Relaxed structures: PdNiSi2

Films of PdNiSi2 with (110) faces were cut to different thicknesses. Each has the bulk's composition, and bare surfaces. The in-plane lattice was held at the bulk's, and all atoms relaxed.

The (110) surface of PdNiSi2 (P4mm), 4.6 Å film, relaxed in PBEsol (VASP):
8
Lattice="4.8993 0 0 0 4.5533 0 0 0 15.2775" pbc="T T F"
Pd 1.643 2.277 6.352
Si 4.096 2.277 6.518
Si 0.773 0 6.576
Ni 3.286 0 6.645
Ni 3.286 2.277 8.632
Si 0.773 2.277 8.701
Si 4.096 0 8.759
Pd 1.643 0 8.926

The (110) surface of PdNiSi2 (P4mm), 6.8 Å film, relaxed in PBEsol (VASP):
12
Lattice="4.8993 0 0 0 4.5533 0 0 0 17.5549" pbc="T T F"
Si 0.741 0 6.438
Pd 1.669 2.277 6.525
Si 4.095 2.277 6.542
Ni 3.305 0 6.621
Pd 1.647 0 8.777
Si 4.108 0 8.777
Si 0.719 2.277 8.777
Ni 3.302 2.277 8.777
Ni 3.305 0 10.934
Pd 1.669 2.277 11.03
Si 4.095 2.277 11.013
Si 0.741 0 11.117

The (110) surface of PdNiSi2 (P4mm), 9.1 Å film, relaxed in PBEsol (VASP):
16
Lattice="4.8993 0 0 0 4.5533 0 0 0 19.8324" pbc="T T F"
Si 0.75 0 6.457
Pd 1.668 2.277 6.478
Si 4.081 2.277 6.527
Ni 3.283 0 6.616
Si 4.114 0 8.735
Si 0.716 2.277 8.692
Ni 3.321 2.277 8.811
Pd 1.665 0 8.861
Ni 3.321 0 11.021
Pd 1.665 2.277 10.972
Si 0.716 0 11.14
Si 4.114 2.277 11.097
Ni 3.283 2.277 13.216
Si 4.081 0 13.305
Pd 1.668 0 13.355
Si 0.75 2.277 13.375
